Relaxed structures: CdHgTe2

A uniaxial stress strained CdHgTe2 along [100]. Positive strain is tensile. Indices refer to the conventional cell of the ordered crystal (Pmc21). On the hexagonal axes of the simpler crystal in which Cd and Hg aren't told apart, [100] is of the type <11-20>. The atoms and the rest of the lattice relaxed, so that the only stress is the imposed one.

CdHgTe2 (Pmc21), relaxed in AM05 (SIESTA):
{"group": "Pmc2_1", "cell": {"a": 4.638, "b": 8.002, "c": 7.568}, "sites": [["Cd", "2b", 0.5, 0.165, 0.0006], ["Hg", "2a", 0, 0.3331, 0.4998], ["Te", "2a", 0, 0.3321, 0.1242], ["Te", "2b", 0.5, 0.1679, 0.6254]]}

CdHgTe2 (Pmc21), +1.2% uniaxial strain along [100], relaxed in r2SCAN (VASP):
{"group": "Pmc2_1", "cell": {"a": 4.698, "b": 7.976, "c": 7.596}, "sites": [["Cd", "2b", 0.5, 0.1658, 0.0004], ["Hg", "2a", 0, 0.3347, 0.4998], ["Te", "2a", 0, 0.329, 0.1242], ["Te", "2b", 0.5, 0.1697, 0.6256]]}

CdHgTe2 (Pmc21), +1.2% uniaxial strain along [100], relaxed in PBEsol (VASP):
{"group": "Pmc2_1", "cell": {"a": 4.655, "b": 7.896, "c": 7.525}, "sites": [["Cd", "2b", 0.5, 0.1663, 0.0004], ["Hg", "2a", 0, 0.3338, 0.4998], ["Te", "2a", 0, 0.3294, 0.1242], ["Te", "2b", 0.5, 0.1695, 0.6256]]}

CdHgTe2 (Pmc21), +1.2% uniaxial strain along [100], relaxed in AM05 (SIESTA):
{"group": "Pmc2_1", "cell": {"a": 4.694, "b": 7.956, "c": 7.549}, "sites": [["Cd", "2b", 0.5, 0.1634, 0.0009], ["Hg", "2a", 0, 0.335, 0.5006], ["Te", "2a", 0, 0.328, 0.1239], ["Te", "2b", 0.5, 0.1717, 0.6246]]}

CdHgTe2 (Pmc21), +2.4% uniaxial strain along [100], relaxed in r2SCAN (VASP):
{"group": "Pmc2_1", "cell": {"a": 4.754, "b": 7.928, "c": 7.577}, "sites": [["Cd", "2b", 0.5, 0.1644, 0.0008], ["Hg", "2a", 0, 0.3363, 0.5004], ["Te", "2a", 0, 0.3251, 0.1237], ["Te", "2b", 0.5, 0.1734, 0.6251]]}

CdHgTe2 (Pmc21), +2.4% uniaxial strain along [100], relaxed in PBEsol (VASP):
{"group": "Pmc2_1", "cell": {"a": 4.71, "b": 7.85, "c": 7.506}, "sites": [["Cd", "2b", 0.5, 0.1653, 0.0008], ["Hg", "2a", 0, 0.3349, 0.5004], ["Te", "2a", 0, 0.3259, 0.1237], ["Te", "2b", 0.5, 0.1728, 0.6251]]}

CdHgTe2 (Pmc21), +2.4% uniaxial strain along [100], relaxed in AM05 (SIESTA):
{"group": "Pmc2_1", "cell": {"a": 4.749, "b": 7.911, "c": 7.529}, "sites": [["Cd", "2b", 0.5, 0.1625, 0.0013], ["Hg", "2a", 0, 0.3358, 0.5011], ["Te", "2a", 0, 0.3249, 0.1234], ["Te", "2b", 0.5, 0.1749, 0.6242]]}

CdHgTe2 (Pmc21), +3.6% uniaxial strain along [100], relaxed in r2SCAN (VASP):
{"group": "Pmc2_1", "cell": {"a": 4.81, "b": 7.878, "c": 7.557}, "sites": [["Cd", "2b", 0.5, 0.1624, 0.0011], ["Hg", "2a", 0, 0.3388, 0.5009], ["Te", "2a", 0, 0.3206, 0.1234], ["Te", "2b", 0.5, 0.1777, 0.6246]]}

CdHgTe2 (Pmc21), +3.6% uniaxial strain along [100], relaxed in PBEsol (VASP):
{"group": "Pmc2_1", "cell": {"a": 4.765, "b": 7.799, "c": 7.486}, "sites": [["Cd", "2b", 0.5, 0.1633, 0.0011], ["Hg", "2a", 0, 0.3373, 0.501], ["Te", "2a", 0, 0.3213, 0.1234], ["Te", "2b", 0.5, 0.1772, 0.6246]]}

CdHgTe2 (Pmc21), +3.6% uniaxial strain along [100], relaxed in AM05 (SIESTA):
{"group": "Pmc2_1", "cell": {"a": 4.805, "b": 7.863, "c": 7.511}, "sites": [["Cd", "2b", 0.5, 0.1612, 0.0019], ["Hg", "2a", 0, 0.3368, 0.5013], ["Te", "2a", 0, 0.3215, 0.1229], ["Te", "2b", 0.5, 0.1784, 0.624]]}

CdHgTe2 (Pmc21), +3.6% uniaxial strain along [100], other dimensions held, relaxed in r2SCAN (VASP):
{"group": "Pmc2_1", "cell": {"a": 4.81, "b": 8.023, "c": 7.613}, "sites": [["Cd", "2b", 0.5, 0.1646, 0.0014], ["Hg", "2a", 0, 0.3361, 0.501], ["Te", "2a", 0, 0.3258, 0.1231], ["Te", "2b", 0.5, 0.1729, 0.6245]]}

CdHgTe2 (Pmc21), +3.6% uniaxial strain along [100], other dimensions held, relaxed in PBEsol (VASP):
{"group": "Pmc2_1", "cell": {"a": 4.765, "b": 7.945, "c": 7.542}, "sites": [["Cd", "2b", 0.5, 0.1655, 0.0014], ["Hg", "2a", 0, 0.3349, 0.5011], ["Te", "2a", 0, 0.3265, 0.1232], ["Te", "2b", 0.5, 0.1724, 0.6243]]}

CdHgTe2 (Pmc21), +3.6% uniaxial strain along [100], other dimensions held, relaxed in AM05 (SIESTA):
{"group": "Pmc2_1", "cell": {"a": 4.805, "b": 8.001, "c": 7.568}, "sites": [["Cd", "2b", 0.5, 0.1636, 0.0019], ["Hg", "2a", 0, 0.3347, 0.5018], ["Te", "2a", 0, 0.3261, 0.123], ["Te", "2b", 0.5, 0.174, 0.6234]]}
